Relaxed structures from a DFT study of interstitial B in Si3N4 (P31c)

They can include metastable forms and reference structures, such as a clean host or a free molecule. Learned potentials proposed many of the starting structures, and made any amorphous part.

A periodic cell (BN48Si36, charge +3), relaxed in r2SCAN:
85
Lattice="3.8763 -6.7139 5.6197 -7.7525 0 5.6197 -3.8763 -6.7139 -5.6197" pbc="T T T"
N -3.878 -6.691 -3.966
N -2.66 -8.837 -2.589
N -6.328 -6.724 -2.554
N -2.519 -4.645 -2.645
N -1.671 -11.105 -1.283
N -5.027 -9.316 -1.291
N -8.767 -6.38 -1.269
N -5.531 -4.374 -1.307
N -1.084 -2.687 -1.32
Si -3.545 -8.419 -1.166
N -1.004 -6.381 -1.242
Si -5.473 -6.084 -1.213
Si -2.554 -5.582 -1.174
N -3.876 -6.706 -1.146
Si -5.223 -3.224 -0.077
Si -1.325 -9.982 -0.018
Si -6.156 -9.625 -0.033
Si -0.192 -7.264 0.017
Si -8.023 -7.222 0.02
Si -2.259 -2.888 -0.015
N -2.603 -8.824 0.21
N -2.682 -4.567 0.199
N -6.364 -6.447 0.382
N -1.115 -10.782 1.528
N -5.539 -9.055 1.503
N -0.99 -7.009 1.532
B -6.382 -5.328 1.511
N -5.201 -4.3 1.488
N -1.641 -2.305 1.504
Si 0.34 -11.717 1.61
Si -2.488 -7.857 1.635
N -8.802 -7.006 1.555
N -3.827 -6.749 1.632
Si -3.488 -5.071 1.623
Si -1.622 -0.572 1.641
Si -10.344 -7.83 1.654
Si -5.395 -7.4 1.656
N -7.59 -4.541 2.313
N -3.841 -11.193 2.491
N 0.016 -4.471 2.494
Si -9.075 -3.419 2.73
Si -4.087 -12.873 2.812
Si -2.281 -10.518 2.772
Si -5.195 -10.178 2.802
Si -0.188 -6.156 2.811
Si 1.585 -3.811 2.817
Si -1.321 -3.424 2.788
N -6.268 -6.473 2.856
Si -8.068 -6.198 2.851
Si -6.099 -3.681 2.941
N -6.48 -11.311 3.011
N -2.635 -8.841 3.026
N 1.447 -6.695 3.013
N -2.643 -4.563 3.006
N -6.504 -2.068 3.026
N -5.033 -9.289 4.293
N -1.01 -6.396 4.335
Si -6.433 -12.288 4.438
Si -3.551 -8.398 4.429
N -3.861 -6.692 4.418
Si 2.257 -6.117 4.444
Si -2.534 -5.578 4.434
N -5.515 -4.332 4.383
Si -5.453 -6.065 4.468
Si -7.422 -1.664 4.464
N -7.733 -8.934 5.282
N -3.817 -2.161 5.335
N 0.025 -8.947 5.36
Si -6.167 -9.589 5.576
Si -0.2 -7.231 5.625
Si -5.173 -3.206 5.68
N -6.51 -11.274 5.819
N -2.627 -8.82 5.83
N -6.302 -6.723 5.789
N 1.441 -6.723 5.835
N -2.678 -4.565 5.812
N -6.471 -2.072 5.832
N -5.52 -9.013 7.103
N -1.014 -6.999 7.148
Si -2.545 -7.786 7.229
Si -5.48 -7.271 7.242
N -3.862 -6.689 7.24
N -5.006 -4.057 7.17
Si -3.549 -4.992 7.257
N -3.869 -6.698 10.073

A periodic cell (BN48Si36, charge +2, atomic moments summing to 0.6 μB), relaxed in r2SCAN:
85
Lattice="3.8763 -6.7139 5.6197 -7.7525 0 5.6197 -3.8763 -6.7139 -5.6197" pbc="T T T"
N -3.895 -6.71 -3.989
N -2.663 -8.831 -2.591
N -6.323 -6.69 -2.574
N -2.696 -4.571 -2.616
N -5.038 -9.322 -1.282
N -8.752 -6.374 -1.265
N -1.039 -6.406 -1.291
N -5.534 -4.402 -1.254
N -1.176 -2.601 -1.292
Si -3.545 -8.432 -1.168
N -3.863 -6.734 -1.151
Si -2.569 -5.589 -1.189
N -1.752 -11.042 -1.118
Si -5.49 -6.154 -1.141
B -1.259 -9.79 -0.045
Si -6.195 -9.6 -0.014
Si -7.967 -7.262 0.019
Si -0.233 -7.266 -0.015
Si -5.207 -3.264 0.038
Si -2.296 -2.91 -0.013
N -2.586 -8.977 0.224
N -6.324 -6.739 0.228
N -2.679 -4.58 0.202
Si -2.904 -11.263 0.491
N -1.299 -10.833 1.403
N -5.535 -9.037 1.509
N -8.792 -7.004 1.528
N -1.028 -7.028 1.523
N -5.032 -4.101 1.548
N -1.702 -2.294 1.511
Si 0.294 -11.733 1.592
Si -2.54 -7.864 1.638
Si -10.311 -7.828 1.638
Si -5.496 -7.297 1.646
N -3.857 -6.744 1.632
Si -3.56 -5.03 1.634
Si -1.625 -0.585 1.682
N -3.796 -11.2 2.363
N -7.767 -4.47 2.507
N -0.001 -4.462 2.519
Si -4.096 -12.927 2.834
Si -5.235 -10.144 2.786
Si -7.973 -6.16 2.803
Si -0.236 -6.153 2.799
Si -6.186 -3.828 2.825
Si 1.561 -3.793 2.836
Si -9.126 -3.437 2.791
Si -1.363 -3.429 2.805
Si -2.231 -10.48 2.894
N -6.47 -11.334 3.007
N -6.33 -6.696 3.021
N 1.429 -6.664 3.032
N -2.632 -4.597 3.013
N -6.536 -2.134 3.033
N -2.644 -8.838 3.054
N -5.021 -9.374 4.331
N -1.046 -6.407 4.331
Si 2.301 -6.125 4.403
Si -2.583 -5.585 4.437
N -5.578 -4.402 4.365
Si -6.415 -12.297 4.452
Si -3.569 -8.407 4.471
N -3.89 -6.715 4.454
Si -5.519 -6.133 4.45
Si -7.435 -1.719 4.451
N -7.819 -8.981 5.332
N 0.022 -8.93 5.315
N -3.889 -2.233 5.321
Si -6.213 -9.607 5.607
Si -0.284 -7.272 5.608
Si -5.237 -3.276 5.643
N -6.549 -11.292 5.826
N -2.612 -8.816 5.84
N -6.341 -6.762 5.823
N -2.674 -4.577 5.829
N -6.519 -2.115 5.846
N 1.353 -6.514 5.896
N -5.588 -9.024 7.138
Si -5.513 -7.297 7.248
N -1.034 -7.009 7.158
N -5.029 -4.086 7.202
Si -2.574 -7.838 7.274
N -3.885 -6.714 7.266
Si -3.561 -5.018 7.252
N -3.86 -6.713 10.076

A periodic cell (BN48Si36, charge -1), relaxed in r2SCAN:
85
Lattice="3.8763 -6.7139 5.6197 -7.7525 0 5.6197 -3.8763 -6.7139 -5.6197" pbc="T T T"
N -3.865 -6.76 -3.959
N -6.313 -6.703 -2.577
N -2.607 -4.647 -2.594
N -2.647 -8.872 -2.548
N -1.676 -11.123 -1.274
N -5.01 -9.351 -1.271
N -8.794 -6.462 -1.301
N -1.163 -2.616 -1.31
N -1.053 -6.414 -1.246
N -5.529 -4.534 -1.186
Si -3.519 -8.453 -1.077
N -3.858 -6.768 -1.094
Si -5.508 -6.243 -1.066
Si -2.581 -5.601 -1.121
Si -5.261 -3.172 -0.115
Si -1.326 -10.029 0.033
Si -6.228 -9.628 -0.049
Si -8.021 -7.337 -0.014
Si -0.178 -7.308 -0.033
Si -2.311 -2.845 -0.046
N -6.401 -6.886 0.225
N -2.672 -4.51 0.198
N -2.589 -8.869 0.323
N -1.123 -10.936 1.513
N -5.675 -9.123 1.493
N -8.821 -7.055 1.521
N -0.858 -7.102 1.535
N -5.012 -3.704 1.523
N -1.683 -2.3 1.504
Si 0.365 -11.79 1.628
N -4.363 -6.201 1.632
Si -3.647 -4.738 1.613
Si -1.626 -0.576 1.647
Si -10.325 -7.889 1.659
Si -5.56 -7.381 1.735
Si -2.305 -8.001 1.882
N -3.848 -11.233 2.494
N -7.747 -4.501 2.464
N 0.029 -4.468 2.466
B -3.761 -7.115 2.635
Si -4.095 -12.919 2.803
Si -5.232 -10.206 2.757
Si -8.03 -6.19 2.815
Si -0.157 -6.158 2.777
Si -6.197 -3.766 2.76
Si 1.599 -3.833 2.814
Si -9.098 -3.463 2.793
Si -1.311 -3.416 2.789
Si -2.216 -10.743 2.859
N -6.501 -11.373 2.989
N 1.478 -6.68 3.016
N -2.628 -4.512 2.991
N -6.603 -2.103 3.005
N -6.484 -6.839 3.105
N -2.245 -9.102 3.213
Si -3.552 -8.49 4.243
N -3.859 -6.694 4.218
N -5.019 -9.422 4.302
N -0.994 -6.359 4.304
N -5.606 -4.425 4.285
Si -6.423 -12.335 4.427
Si -5.566 -6.158 4.387
Si -2.528 -5.559 4.36
Si -7.455 -1.703 4.442
Si 2.265 -6.134 4.454
N 0.015 -8.897 5.199
N -3.937 -2.299 5.23
N -7.725 -9.004 5.291
Si -6.146 -9.651 5.593
Si -0.211 -7.237 5.585
Si -5.269 -3.321 5.587
N -2.686 -8.763 5.745
N -6.503 -11.338 5.825
N -6.29 -6.751 5.814
N 1.434 -6.722 5.838
N -2.695 -4.613 5.777
N -6.542 -2.156 5.837
N -5.563 -9.053 7.133
N -1.021 -7.038 7.122
N -5.034 -4.107 7.133
Si -2.568 -7.849 7.199
Si -5.492 -7.316 7.237
N -3.876 -6.721 7.185
Si -3.56 -5.031 7.215
N -3.872 -6.72 10.08

A periodic cell (BN48Si36, charge -2, atomic moments summing to 0.6 μB), relaxed in r2SCAN:
85
Lattice="3.8763 -6.7139 5.6197 -7.7525 0 5.6197 -3.8763 -6.7139 -5.6197" pbc="T T T"
N -3.868 -6.691 -4.041
N -2.66 -8.819 -2.71
N -6.303 -6.699 -2.613
N -2.591 -4.633 -2.613
B -1.753 -11.108 -1.308
N -5.083 -9.263 -1.345
N -8.745 -6.393 -1.3
N -0.973 -6.37 -1.287
N -5.562 -4.422 -1.268
N -1.116 -2.66 -1.302
N -3.842 -6.786 -1.199
Si -5.43 -6.183 -1.192
Si -2.559 -5.657 -1.189
Si -3.408 -8.705 -1.121
N -2.907 -10.454 -0.592
Si -6.141 -9.592 -0.05
Si -0.293 -7.281 0.04
Si -7.933 -7.246 -0.025
Si -5.207 -3.281 -0.028
Si -2.279 -2.906 -0.03
Si -1.387 -9.873 0.136
N -2.325 -8.361 0.211
N -6.293 -6.727 0.206
N -2.659 -4.592 0.185
N -5.517 -9.024 1.496
N -8.749 -7.008 1.497
N -5.005 -4.071 1.505
N -1.664 -2.338 1.501
Si 0.327 -11.709 1.622
N -1.091 -10.729 1.633
Si -10.297 -7.807 1.585
Si -5.47 -7.285 1.625
N -0.953 -6.925 1.627
Si -3.536 -4.982 1.627
Si -1.6 -0.61 1.637
Si -2.483 -7.691 1.722
N -3.868 -6.659 1.701
N -7.72 -4.494 2.446
N 0.029 -4.456 2.4
N -3.85 -11.182 2.515
Si 1.632 -3.78 2.635
Si -4.057 -12.873 2.795
Si -2.282 -10.519 2.834
Si -5.206 -10.152 2.786
Si -7.951 -6.175 2.8
Si -0.116 -6.112 2.849
Si -6.161 -3.839 2.755
Si -9.074 -3.474 2.784
Si -1.306 -3.439 2.787
N -6.495 -11.312 2.999
N -2.661 -8.821 3.023
N 1.447 -6.819 3.039
N -6.31 -6.712 3.012
N -2.606 -4.585 3.013
N -6.509 -2.158 2.984
N -5.018 -9.329 4.321
N -5.539 -4.402 4.273
Si -6.42 -12.31 4.434
Si -3.555 -8.401 4.444
N -0.983 -6.386 4.351
Si -5.505 -6.14 4.45
Si -2.519 -5.578 4.434
Si -7.394 -1.743 4.411
N -3.854 -6.698 4.463
Si 2.32 -6.235 4.458
N 0.016 -8.967 5.273
N -3.836 -2.214 5.251
N -7.687 -8.94 5.381
Si -5.176 -3.255 5.519
Si -6.148 -9.615 5.615
Si -0.186 -7.275 5.608
N -6.487 -11.307 5.83
N -2.604 -8.821 5.813
N 1.458 -6.837 5.834
N -6.329 -6.732 5.83
N -2.613 -4.568 5.814
N -6.456 -2.115 5.782
N -4.987 -4.103 6.985
N -5.485 -9.052 7.127
N -0.999 -7.025 7.143
Si -2.537 -7.832 7.24
Si -5.497 -7.312 7.238
N -3.855 -6.714 7.242
Si -3.542 -5.007 7.215
N -3.795 -6.781 10.03

A periodic cell (BN48Si36, charge -3), relaxed in r2SCAN:
85
Lattice="3.8763 -6.7139 5.6197 -7.7525 0 5.6197 -3.8763 -6.7139 -5.6197" pbc="T T T"
N -3.858 -6.727 -3.955
N -2.644 -8.868 -2.558
N -6.317 -6.764 -2.601
N -2.711 -4.571 -2.533
N -1.668 -11.099 -1.251
N -5.009 -9.339 -1.269
N -8.784 -6.383 -1.293
N -5.617 -4.523 -1.255
N -1.1 -2.655 -1.276
N -3.799 -6.746 -1.178
N -1.006 -6.411 -1.191
Si -5.434 -6.241 -1.211
Si -3.53 -8.442 -1.141
Si -2.534 -5.574 -1.144
Si -1.327 -9.988 0.033
Si -6.211 -9.491 0.014
Si -0.188 -7.263 0.05
Si -2.361 -2.87 -0.047
N -6.121 -6.922 0.185
Si -7.884 -6.731 0.176
N -2.604 -4.587 0.241
N -2.608 -8.837 0.26
Si -6.199 -3.955 0.295
N -7.571 -4.9 0.651
N -1.669 -2.323 1.515
N -1.153 -10.801 1.571
N -5.492 -9.059 1.564
N -8.762 -7.083 1.65
N -0.974 -7.058 1.593
Si -3.538 -4.987 1.626
N -5.004 -4.126 1.588
Si -1.613 -0.601 1.623
Si 0.312 -11.735 1.681
Si -10.281 -7.852 1.672
Si -2.517 -7.852 1.692
Si -5.416 -7.337 1.693
N -3.8 -6.715 1.687
B -7.723 -4.492 2.142
N -3.853 -11.218 2.51
N 0.018 -4.471 2.51
Si -4.082 -12.92 2.809
Si -5.198 -10.181 2.827
Si 1.596 -3.83 2.827
Si -9.144 -3.417 2.787
Si -1.339 -3.426 2.805
Si -2.286 -10.561 2.869
Si -7.931 -6.209 2.91
Si -0.196 -6.153 2.852
Si -6.097 -3.791 2.907
N -6.504 -11.306 3.037
N -2.614 -4.584 3.034
N -2.662 -8.871 3.071
N -6.258 -6.788 3.095
N 1.462 -6.636 3.05
N -6.402 -2.063 3.127
N -5.036 -9.335 4.352
N -1.003 -6.363 4.37
N -5.492 -4.381 4.429
Si -6.429 -12.304 4.455
Si -3.551 -8.424 4.499
N -3.828 -6.709 4.5
Si -5.461 -6.117 4.483
Si 2.271 -6.118 4.49
Si -2.529 -5.553 4.475
Si -7.406 -1.713 4.482
N 0.097 -8.871 5.148
N -7.749 -8.944 5.303
N -3.87 -2.104 5.377
Si -6.179 -9.607 5.635
Si -0.171 -7.323 5.594
Si -5.151 -3.181 5.663
N -6.598 -11.289 5.843
N -2.67 -4.524 5.843
N -2.748 -8.937 5.919
N -6.31 -6.696 5.863
N 1.448 -6.647 5.882
N -6.526 -2.135 5.895
N -1.01 -7.033 7.13
N -5.703 -8.959 7.171
N -5.007 -4.081 7.187
Si -2.518 -7.881 7.284
Si -5.495 -7.263 7.283
N -3.844 -6.721 7.283
Si -3.541 -5.004 7.262
N -3.864 -6.715 10.098

A periodic cell (BN48Si36, charge -2, atomic moments summing to 0.7 μB), relaxed in r2SCAN:
85
Lattice="3.8763 -6.7139 5.6197 -7.7525 0 5.6197 -3.8763 -6.7139 -5.6197" pbc="T T T"
N -3.864 -6.727 -3.947
N -2.656 -8.866 -2.558
N -6.325 -6.757 -2.581
N -2.71 -4.578 -2.536
N -5.011 -9.351 -1.255
N -8.769 -6.439 -1.269
N -1.012 -6.41 -1.256
N -5.569 -4.482 -1.27
N -1.11 -2.658 -1.267
N -1.669 -11.107 -1.24
N -3.845 -6.74 -1.15
Si -5.481 -6.202 -1.182
Si -3.541 -8.432 -1.139
Si -2.551 -5.582 -1.144
Si -1.328 -9.984 0.032
Si -6.162 -9.602 0.024
Si -7.947 -7.25 0.026
Si -0.201 -7.259 0.02
Si -2.359 -2.881 -0.024
N -2.611 -8.83 0.249
N -6.262 -6.821 0.222
N -2.593 -4.6 0.247
Si -5.991 -3.752 0.248
N -7.495 -4.481 0.687
N -1.663 -2.328 1.532
N -1.156 -10.8 1.565
N -5.522 -9.053 1.556
N -8.76 -7.13 1.559
N -0.995 -7.036 1.565
Si -3.523 -4.987 1.639
N -4.944 -4.055 1.616
Si -1.622 -0.603 1.639
Si 0.308 -11.733 1.678
Si -10.309 -7.865 1.666
Si -2.535 -7.836 1.674
Si -5.463 -7.317 1.68
N -3.842 -6.709 1.667
B -7.67 -4.448 2.133
N -3.851 -11.203 2.538
N 0.023 -4.478 2.516
Si -4.079 -12.9 2.818
Si -5.196 -10.166 2.846
Si -7.956 -6.218 2.817
Si -0.203 -6.163 2.847
Si -9.156 -3.426 2.808
Si -1.333 -3.439 2.811
Si -2.279 -10.539 2.86
Si -6.062 -3.771 2.927
Si 1.59 -3.835 2.85
N -2.602 -4.599 3.048
N -6.479 -11.323 3.062
N -2.672 -8.853 3.052
N -6.294 -6.779 3.084
N 1.454 -6.65 3.057
N -6.404 -2.049 3.118
N -5.035 -9.308 4.357
N -1.007 -6.388 4.367
N -5.496 -4.405 4.44
Si -6.41 -12.322 4.487
Si -3.553 -8.392 4.479
N -3.853 -6.696 4.478
Si -5.485 -6.136 4.476
Si 2.266 -6.129 4.497
Si -2.529 -5.582 4.475
Si -7.418 -1.717 4.473
N 0.066 -8.913 5.206
N -7.746 -8.945 5.306
N -3.854 -2.24 5.335
Si -6.171 -9.606 5.643
Si -0.185 -7.338 5.606
Si -5.196 -3.266 5.687
N -6.576 -11.292 5.857
N -2.657 -8.794 5.867
N -6.321 -6.703 5.864
N 1.442 -6.675 5.883
N -2.648 -4.578 5.87
N -6.512 -2.15 5.879
N -1.004 -7.002 7.145
N -5.678 -8.972 7.181
N -4.997 -4.083 7.215
Si -2.512 -7.832 7.293
Si -5.504 -7.269 7.288
N -3.859 -6.714 7.299
Si -3.534 -5.018 7.297
N -3.86 -6.72 10.113

A periodic cell (BN96Si72, charge +3), relaxed in r2SCAN:
169
Lattice="0 13.4278 0 11.6288 6.7139 0 -3.8763 6.7139 -11.2395" pbc="T T T"
Si -2.166 10.482 -11.18
Si 1.57 17.247 -11.232
Si -0.207 19.57 -11.234
N -2.454 13.31 -11.071
Si 6.298 16.853 -11.118
N -2.631 8.811 -10.976
N 1.261 11.322 -11.021
N 5.305 13.464 -11.042
N 1.215 15.56 -11.015
N -2.624 18.014 -11.021
N 5.094 18.014 -11.033
N 1.424 20.115 -11.029
N 5.094 22.268 -11.029
N 6.77 19.722 -9.757
N 2.715 9.334 -9.719
N -1.726 11.104 -9.67
N 2.858 13.128 -9.709
N -1.166 16.024 -9.718
N 6.601 16.049 -9.67
N 2.192 17.827 -9.708
N -1.035 19.84 -9.722
N 6.061 24.548 -9.723
Si 1.329 12.309 -9.592
Si -1.626 12.848 -9.599
Si 6.117 12.849 -9.597
N -0.001 13.42 -9.601
N 7.751 13.42 -9.6
Si 0.314 15.125 -9.592
Si -2.556 19.003 -9.596
Si 5.176 19.014 -9.586
Si 2.246 19.561 -9.599
N 3.882 20.141 -9.606
Si 4.185 21.847 -9.604
Si 8.076 15.103 -9.541
N -0.006 8.955 -8.751
N 7.738 22.356 -8.779
N 3.871 15.668 -8.743
Si -2.32 16.301 -8.454
Si 7.533 20.668 -8.452
Si -0.221 7.264 -8.438
Si 1.573 9.606 -8.437
Si -1.345 9.974 -8.383
Si 3.654 13.98 -8.427
Si 5.423 16.313 -8.379
Si 2.517 16.704 -8.425
Si 6.397 23.409 -8.445
N -2.634 8.829 -8.183
N 1.2 11.293 -8.215
N -2.453 13.444 -8.228
N 5.303 13.464 -8.22
N 1.237 15.546 -8.197
N -2.676 17.989 -8.22
N 5.081 18.003 -8.21
N 1.421 20.166 -8.222
N 5.124 22.246 -8.226
N -1.03 7.013 -6.908
N 2.184 9.031 -6.907
N -1.158 10.813 -6.88
N 6.587 10.799 -6.912
N 2.85 13.735 -6.895
N -1.699 15.737 -6.917
N 6.06 15.735 -6.88
N 2.719 17.519 -6.892
N 6.721 20.427 -6.925
Si 2.247 7.3 -6.802
Si 0.317 11.73 -6.785
Si 8.051 11.719 -6.802
N 0 13.434 -6.771
N 7.75 13.422 -6.787
Si -1.632 14.005 -6.801
Si 6.121 14 -6.782
Si 1.324 14.546 -6.781
Si 9.07 14.538 -6.764
Si 4.185 18.448 -6.784
N 3.874 20.144 -6.793
Si 5.194 21.261 -6.799
N 3.873 11.184 -5.931
N 0.006 17.898 -5.942
N 7.749 17.898 -5.926
Si -1.362 16.891 -5.68
Si -0.213 6.164 -5.642
Si 2.521 10.149 -5.628
Si 5.446 10.529 -5.632
Si 3.655 12.867 -5.629
Si 6.396 16.869 -5.61
Si 9.318 17.248 -5.614
Si 1.579 17.262 -5.621
Si 7.528 19.586 -5.634
N 1.423 6.694 -5.418
N 5.094 8.842 -5.409
N 1.245 11.316 -5.402
N 8.987 11.31 -5.413
N 5.294 13.398 -5.404
N 1.241 15.562 -5.36
N 8.954 15.562 -5.39
N 5.118 18.028 -5.405
N 9.173 20.127 -5.411
N -1.179 2.637 -4.122
N -1.024 6.401 -4.11
N 2.714 9.324 -4.098
N 6.068 11.107 -4.096
N 2.841 13.125 -4.092
N 6.565 16.036 -4.083
N 2.174 17.847 -4.079
N 9.94 17.836 -4.087
N 6.726 19.835 -4.094
Si 2.248 6.161 -3.998
N 3.878 6.716 -3.98
Si 4.19 8.416 -3.991
Si 1.324 12.293 -3.98
Si 9.067 12.326 -4.008
Si 6.126 12.841 -3.99
N 7.749 13.43 -3.977
Si 0.262 15.128 -4.033
Si 8.05 15.133 -3.974
Si 5.189 19.022 -3.99
Si 9.996 19.559 -3.998
N 0.009 13.443 -3.944
N 7.735 8.945 -3.067
N -0.004 8.955 -3.129
N 3.806 15.651 -3.106
Si -0.22 7.271 -2.852
Si 9.259 9.642 -2.927
Si 7.514 7.243 -2.807
Si 1.576 9.594 -2.821
Si 6.361 9.996 -2.805
Si 3.676 13.949 -2.834
Si 5.421 16.306 -2.813
Si 10.274 16.702 -2.819
Si 2.563 16.783 -2.798
N 1.414 6.727 -2.606
N 5.109 8.828 -2.593
N 1.218 11.283 -2.596
N 8.967 11.302 -2.607
N 5.307 13.456 -2.603
N 8.995 15.545 -2.595
N 5.052 17.994 -2.611
N 9.186 20.19 -2.607
N 1.008 15.781 -2.417
B -0.054 3.068 -1.59
N 10.222 9.107 -1.376
N 6.715 7.009 -1.281
N 2.177 9.013 -1.28
N 6.584 10.812 -1.28
N 2.864 13.725 -1.301
N 10.585 13.696 -1.322
N 6.043 15.746 -1.282
N 10.466 17.527 -1.287
N 2.752 4.103 -1.247
Si 4.232 5.037 -1.164
N 3.878 6.718 -1.17
Si 10.039 7.203 -1.199
Si 2.252 7.285 -1.195
Si 5.189 7.843 -1.166
Si 0.33 11.676 -1.168
Si 8.038 11.738 -1.198
N 0.036 13.401 -1.164
N 7.748 13.429 -1.17
Si 6.117 14.014 -1.169
Si 9.057 14.553 -1.18
Si 1.365 14.463 -1.066
N 0.033 4.232 -0.589
N 3.875 11.179 -0.32
N 7.764 17.912 -0.323
Si 11.408 12.897 -0.07
Si 7.527 6.167 -0.003
Si 2.53 10.136 -0.004
Si 6.41 16.872 -0.007
Si 9.327 17.242 -0.008

A periodic cell (BN96Si72, charge +1), relaxed in r2SCAN:
169
Lattice="0 13.4278 0 11.6288 6.7139 0 -3.8763 6.7139 -11.2395" pbc="T T T"
B 6.506 16.995 -11.231
Si -0.219 19.59 -11.238
Si 2.524 23.576 -11.234
N -2.663 8.845 -11.019
N 1.25 11.317 -11.02
N -2.465 13.377 -11.037
N 5.29 13.441 -11.02
N 1.198 15.563 -11.031
Si 4.511 15.857 -10.96
N 5.145 17.87 -11.021
N -2.634 18.03 -11.022
N 1.43 20.108 -11.022
N 5.091 22.271 -11.021
N 6.474 16.064 -9.833
N 2.713 9.316 -9.708
N -1.704 11.115 -9.713
N 2.85 13.138 -9.706
N -1.163 16.047 -9.706
N 2.212 17.812 -9.712
N -1.033 19.836 -9.711
N 6.714 19.822 -9.722
N 6.056 24.542 -9.711
Si 1.312 12.309 -9.596
Si -1.637 12.845 -9.602
Si 6.118 12.838 -9.586
N -0.005 13.429 -9.597
N 7.735 13.433 -9.603
Si 0.308 15.13 -9.601
Si 8.018 15.139 -9.641
Si -2.565 19.025 -9.599
Si 5.207 18.985 -9.594
Si 2.252 19.556 -9.599
N 3.892 20.111 -9.607
Si 4.192 21.827 -9.601
N -0.016 8.954 -8.747
N 3.904 15.685 -8.699
N 7.747 22.378 -8.749
Si -0.222 7.266 -8.439
Si 1.562 9.601 -8.433
Si -1.375 9.987 -8.442
Si 3.65 13.961 -8.404
Si -2.309 16.317 -8.428
Si 5.498 16.355 -8.378
Si 2.505 16.715 -8.402
Si 7.523 20.689 -8.438
Si 6.397 23.411 -8.432
N -2.685 8.848 -8.237
N 1.209 11.292 -8.215
N -2.46 13.452 -8.219
N 5.298 13.457 -8.209
N 1.251 15.538 -8.213
N -2.676 18.006 -8.218
N 5.102 18.017 -8.185
N 1.424 20.163 -8.22
N 5.119 22.249 -8.216
N -1.039 7.031 -6.912
N 2.179 9.03 -6.9
N -1.168 10.806 -6.905
N 6.589 10.807 -6.902
N 2.847 13.742 -6.884
N -1.694 15.745 -6.891
N 6.097 15.742 -6.885
N 2.715 17.528 -6.884
N 6.722 20.448 -6.901
Si 2.241 7.298 -6.79
Si 0.307 11.723 -6.792
Si 8.064 11.723 -6.79
N -0.005 13.427 -6.788
N 7.752 13.424 -6.787
Si -1.635 14.01 -6.792
Si 6.128 14 -6.778
Si 1.307 14.55 -6.781
Si 9.054 14.562 -6.805
Si 4.188 18.451 -6.766
N 3.871 20.146 -6.784
Si 5.192 21.265 -6.787
N 3.875 11.191 -5.931
N -0.009 17.908 -5.93
N 7.754 17.915 -5.928
Si -0.229 6.173 -5.631
Si 2.52 10.156 -5.622
Si 5.447 10.537 -5.623
Si 3.654 12.874 -5.609
Si -1.356 16.868 -5.608
Si 6.414 16.88 -5.6
Si 1.562 17.259 -5.607
Si 9.325 17.258 -5.62
Si 7.533 19.602 -5.62
N 1.418 6.692 -5.409
N 5.084 8.851 -5.403
N 1.242 11.317 -5.406
N 8.991 11.312 -5.401
N 5.297 13.409 -5.399
N 1.197 15.569 -5.402
N 8.954 15.57 -5.411
N 5.126 18.031 -5.391
N 9.175 20.131 -5.4
N -1.156 2.629 -4.057
N -1.032 6.422 -4.1
N 2.714 9.336 -4.089
N 6.067 11.115 -4.091
N 2.85 13.123 -4.081
N 6.595 16.054 -4.077
N 2.184 17.832 -4.082
N 9.935 17.837 -4.083
N 6.73 19.845 -4.084
Si 2.243 6.14 -3.982
N 3.876 6.717 -3.973
Si 4.187 8.419 -3.98
Si 1.318 12.305 -3.98
Si 9.071 12.319 -3.991
Si 6.125 12.851 -3.977
N 0.004 13.431 -3.975
N 7.752 13.434 -3.974
Si 0.316 15.131 -3.973
Si 8.068 15.134 -3.98
Si 5.194 19.025 -3.964
Si 10.003 19.573 -3.981
N -0.003 8.958 -3.119
N 7.767 8.967 -3.066
N 3.874 15.67 -3.113
Si -0.226 7.269 -2.818
Si 7.534 7.27 -2.807
Si 1.571 9.605 -2.81
Si 9.344 9.633 -2.774
Si 6.398 9.996 -2.81
Si 3.661 13.981 -2.807
Si 5.446 16.32 -2.803
Si 2.521 16.707 -2.803
Si 10.277 16.708 -2.809
N 1.416 6.741 -2.6
N 5.125 8.831 -2.595
N 1.207 11.294 -2.594
N 8.977 11.315 -2.596
N 5.305 13.452 -2.591
N 1.244 15.543 -2.587
N 8.999 15.545 -2.594
N 5.074 18.006 -2.584
N 9.197 20.206 -2.586
N 2.692 4.103 -1.27
N 6.703 6.986 -1.294
N 2.18 9.026 -1.275
N 6.593 10.844 -1.283
N 2.859 13.734 -1.275
N 10.598 13.718 -1.284
N 6.068 15.739 -1.274
N 10.466 17.534 -1.276
Si 4.176 5.01 -1.16
N 3.865 6.712 -1.165
Si 2.235 7.29 -1.173
Si 10.042 7.307 -1.172
Si 5.18 7.83 -1.175
Si 0.318 11.725 -1.17
Si 8.088 11.742 -1.19
N 0.018 13.436 -1.165
Si 6.126 14.004 -1.165
Si 1.337 14.557 -1.163
Si 9.081 14.555 -1.171
N 9.915 9.107 -1.146
N 7.768 13.428 -1.15
N -0.073 4.432 -0.267
N 3.872 11.188 -0.31
N 7.756 17.899 -0.306
Si 1.533 3.822 0.001
Si 7.512 6.148 -0.009
Si 2.519 10.152 0.001
Si 5.439 10.54 -0.006
Si 11.401 12.851 -0.01
Si 9.326 17.241 -0.002
